FePd3Al4 (P4/mmm)

FePd3Al4 was derived from FeCo3Al4 (P4/mmm) by replacing Co by Ni, then replacing Ni by Pd.

How was it computed?
The geometry is from r2SCAN (our DFT code, 500 eV cutoff) under symmetry constraints. Values from the hybrid HSE06 (our DFT code) and PBEsol (our DFT code) follow a separate relaxation.

Computing times, on virtual CPUs of a shared AMD EPYC server
Method | k-points | One run
r2SCAN (our DFT code) | 12×12×3 | 40 s on 1 CPU
r2SCAN (VASP) | 12×12×3 | not given
PBEsol (our DFT code) | 12×12×3 | 31 s on 1 CPU
SCAN (VASP) | 12×12×3 | not given
HSE06 (our DFT code) | 10×10×3 | 36 s on 4 CPUs
PBEsol+DMFT (w2dynamics) | 14×14×4 | not given
One run is the wall time to compute the 8-atom cell from scratch, at fixed geometry with those k-points, plus any analysis of its bands, orbitals and charges, which differs between methods. DMFT's k-points and times are for primitive cells, which can have fewer atoms, and one run covers its bands and all the iterations of its loop.

The properties listed below are for a state with no moment on Fe. HSE06 tends to make a metal's bands too wide and its moments too large, so a GGA is often nearer to measurement. The density of states is a broadened average over interpolated bands, and can be 20% or more from the value at the Fermi level itself.

Where are the atoms?
The crystal is tetragonal (P4/mmm). Its primitive cell in POSCAR format:
FePd3Al4
1.0
0 0 2.9616
-2.9616 0 0
0 -12.2927 0
Al Fe Pd
4 1 3
Direct
0.5 0.5 0.1075
0.5 0.5 0.8925
0.5 0.5 0.3706
0.5 0.5 0.6294
0 0 0
0 0 0.5
0 0 0.2405
0 0 0.7595

What does the calculation predict?
Property | Method and value
Formation energy (eV/atom) | r2SCAN gives −0.714, HSE06 gives −0.749, PBEsol gives −0.771
Volume per atom (Å³) | r2SCAN gives 13.48, HSE06 gives 13.44, PBEsol gives 13.38
Bulk modulus (GPa) | HSE06 gives 174, PBEsol gives 176
Density of states at E_F (states/eV per atom) | r2SCAN gives 0.32, HSE06 gives 0.25, PBEsol gives 0.37

It has no band gap in r2SCAN. It has none in HSE06 either. LDA in the program GPAW has no result, as it didn't converge within the allowed steps. The force field EAM has no result, as it relaxes the crystal to another structure. Dynamical mean-field theory (PBEsol+DMFT in w2dynamics; U = 6.6 eV and J = 0.82 eV on Fe d) describes the paramagnet at 600 K. Such results depend on U and J. The paramagnet is a Fermi liquid. It has a mass enhancement of 1.2 and no large unscreened d moment.

What is known of its stability?
At 0 K, r2SCAN finds no imaginary vibration at the zone centre, though the machine-learned potential SevenNet-0 finds it unstable, with imaginary vibration in a supercell of 32 atoms (down to 35i cm⁻¹).